Relaxed structures: GaP

Hydrostatic pressure was applied to GaP. The atoms and the lattice relaxed at each pressure.

GaP (F-43m), at 0.5 GPa, relaxed in PBE+D3 (ABINIT) (doubtful):
{"group": "F-43m", "cell": {"a": 5.46}, "sites": [["Ga", "4a", 0, 0, 0], ["P", "4c", 0.25, 0.25, 0.25]]}

GaP (F-43m), at 1 GPa, relaxed in PBE+D3 (ABINIT) (doubtful):
{"group": "F-43m", "cell": {"a": 5.449}, "sites": [["Ga", "4a", 0, 0, 0], ["P", "4c", 0.25, 0.25, 0.25]]}

GaP (F-43m), at 2 GPa, relaxed in PBE+D3 (ABINIT) (doubtful):
{"group": "F-43m", "cell": {"a": 5.428}, "sites": [["Ga", "4a", 0, 0, 0], ["P", "4c", 0.25, 0.25, 0.25]]}
